Relaxed structures: Si9C

One point defect at a time was put into Si9C: Si vacancy (site 1 of 3); H interstitial; F interstitial. The perfect cell has 30 atoms. Its lattice was held, and the atoms relaxed.

A neutral Si vacancy (site 1 of 3) in Si9C (I-4), 30-atom cell, relaxed in r2SCAN (VASP):
{"group": "I-4", "cell": {"a": 8.215, "c": 15.659}, "sites": [["C", "2b", 0, 0, 0.5], ["C", "4e", 0, 0, 0.169], ["Si", "4f", 0, 0.5, 0.0842], ["Si", "8g", 0.0807, 0.1769, 0.9017], ["Si", "8g", 0.0811, 0.6647, 0.6665], ["Si", "8g", 0.0835, 0.1789, 0.5694], ["Si", "8g", 0.0956, 0.7167, 0.3333], ["Si", "8g", 0.106, 0.7133, 0.0025], ["Si", "8g", 0.1077, 0.1675, 0.2394]]}

A neutral Si vacancy (site 1 of 3) in Si9C (I-4), 30-atom cell, relaxed in PBEsol (GPAW):
{"group": "I-4", "cell": {"a": 8.214, "c": 15.682}, "sites": [["C", "2b", 0, 0, 0.5], ["C", "4e", 0, 0, 0.1694], ["Si", "4f", 0, 0.5, 0.084], ["Si", "8g", 0.0774, 0.6577, 0.6688], ["Si", "8g", 0.0803, 0.1774, 0.9007], ["Si", "8g", 0.0814, 0.1795, 0.5697], ["Si", "8g", 0.0949, 0.7182, 0.3331], ["Si", "8g", 0.1067, 0.7143, 0.0024], ["Si", "8g", 0.1099, 0.1661, 0.2395]]}

A neutral H interstitial in Si9C (I-4), 30-atom cell, relaxed in r2SCAN (VASP):
31
Lattice="-8.2154 0 0 0 8.2154 0 -4.1077 4.1077 -7.8293" pbc="T T T"
Si -6.49 4.946 -7.825
Si -11.473 6.477 -7.814
Si -4.954 9.922 -7.812
Si -9.933 11.457 -7.815
Si -8.921 9.601 -6.766
Si -7.502 6.759 -6.73
Si -4.089 8.21 -6.504
Si -5.517 3.429 -6.317
Si -10.869 4.789 -6.308
Si -7.229 10.39 -5.355
C -4.093 4.108 -5.208
Si -9.092 5.891 -5.234
Si -5.825 7.364 -5.212
Si -10.582 9.072 -5.2
H -8.312 3.162 -4.761
Si -3.397 2.667 -4.124
Si -4.782 5.554 -4.126
Si -8.324 4.384 -3.68
Si -9.668 7.533 -3.676
Si -6.748 8.874 -3.657
Si -4.929 1.704 -2.609
Si -6.409 4.949 -2.572
Si -3.249 6.476 -2.596
C -8.21 8.201 -2.591
Si -1.763 3.25 -2.547
Si -8.902 1.435 -1.5
Si -7.521 6.746 -1.503
Si -4.103 8.195 -1.294
Si -5.543 3.353 -1.085
Si -2.681 4.797 -1.064
C -4.118 4.063 -0.004

A neutral H interstitial in Si9C (I-4), 30-atom cell, relaxed in PBEsol (GPAW):
31
Lattice="-8.2138 0 0 0 8.2138 0 -4.1069 4.1069 -7.8412" pbc="T T T"
Si -6.483 4.95 -7.837
Si -11.471 6.471 -7.823
Si -4.956 9.929 -7.815
Si -9.938 11.447 -7.828
Si -8.91 9.598 -6.778
Si -7.498 6.763 -6.744
Si -4.083 8.212 -6.509
Si -5.516 3.445 -6.316
Si -10.865 4.783 -6.312
Si -7.232 10.407 -5.339
C -4.089 4.112 -5.214
Si -9.085 5.893 -5.244
Si -5.83 7.375 -5.215
Si -10.567 9.07 -5.203
H -8.439 3.144 -4.846
Si -3.396 2.671 -4.137
Si -4.77 5.562 -4.141
Si -8.297 4.35 -3.712
Si -9.658 7.532 -3.672
Si -6.749 8.878 -3.643
Si -4.92 1.71 -2.61
Si -1.759 3.245 -2.552
Si -6.388 4.945 -2.575
Si -3.241 6.467 -2.597
C -8.206 8.197 -2.589
Si -8.894 1.43 -1.506
Si -7.527 6.738 -1.512
Si -4.101 8.189 -1.294
Si -5.535 3.353 -1.073
Si -2.675 4.792 -1.056
C -4.11 4.064 -0.002

A neutral F interstitial in Si9C (I-4), 30-atom cell, relaxed in r2SCAN (VASP):
31
Lattice="-8.2154 0 0 0 8.2154 0 -4.1077 4.1077 -7.8293" pbc="T T T"
Si -11.51 6.492 -7.825
Si -9.014 9.624 -6.791
Si -7.536 6.787 -6.728
Si -5.254 3.567 -6.567
Si -4.149 8.196 -6.49
Si -10.807 4.85 -6.331
F -6.225 10.979 -5.368
C -4.023 4.16 -5.263
Si -9.05 5.864 -5.203
Si -5.881 7.371 -5.196
Si -10.636 9.056 -5.185
Si -7.871 10.392 -4.965
Si -4.822 5.544 -4.159
Si -3.431 2.682 -4.137
Si -8.327 4.146 -3.842
Si -9.699 7.499 -3.673
Si -6.866 8.818 -3.61
Si -5.01 1.717 -2.641
Si -1.804 3.243 -2.56
Si -6.492 4.909 -2.642
Si -3.302 6.461 -2.618
C -8.282 8.139 -2.528
Si -8.945 1.424 -1.494
Si -7.52 6.702 -1.513
Si -4.146 8.204 -1.347
Si -5.59 3.381 -1.103
Si -2.717 4.803 -1.07
Si -2.453 0.875 -0.018
C -4.159 4.089 0
Si -0.839 5.768 -0.033
Si -5.858 7.371 -0.018

A neutral F interstitial in Si9C (I-4), 30-atom cell, relaxed in PBEsol (GPAW):
31
Lattice="-8.2138 0 0 0 8.2138 0 -4.1069 4.1069 -7.8412" pbc="T T T"
Si -11.511 6.486 -7.837
Si -9.013 9.624 -6.825
Si -7.532 6.794 -6.746
Si -5.25 3.57 -6.584
Si -4.139 8.192 -6.488
Si -10.8 4.85 -6.332
C -4.02 4.162 -5.273
F -6.215 10.966 -5.349
Si -9.043 5.878 -5.212
Si -5.885 7.369 -5.198
Si -10.617 9.065 -5.187
Si -7.91 10.38 -4.967
Si -3.434 2.69 -4.152
Si -4.817 5.54 -4.174
Si -8.329 4.156 -3.842
Si -9.692 7.507 -3.671
Si -6.869 8.814 -3.609
Si -5.009 1.724 -2.653
Si -1.81 3.237 -2.562
Si -6.479 4.904 -2.645
Si -3.298 6.449 -2.627
C -8.281 8.133 -2.525
Si -8.938 1.418 -1.502
Si -7.521 6.694 -1.522
Si -4.149 8.2 -1.36
Si -5.586 3.377 -1.098
Si -2.716 4.796 -1.067
Si -2.458 0.878 -0.023
C -4.158 4.086 -0.005
Si -0.836 5.759 -0.032
Si -5.867 7.376 -0.022
